Relaxed structures: Nb3Sn

In Nb3Sn, a fraction x of the Sn atoms was replaced by Ga. Every composition used one cell of 8 atoms with 2 of these sites, and the atoms and the lattice relaxed.

Nb6GaSn (Pm-3), relaxed in PBEsol (VASP):
{"group": "Pm-3", "cell": {"a": 5.188}, "sites": [["Ga", "1a", 0, 0, 0], ["Nb", "6f", 0, 0.5, 0.2427], ["Sn", "1b", 0.5, 0.5, 0.5]]}

Nb3Ga (Pm-3n), relaxed in PBEsol (VASP):
{"group": "Pm-3n", "cell": {"a": 5.118}, "sites": [["Ga", "2a", 0, 0, 0], ["Nb", "6c", 0, 0.5, 0.25]]}
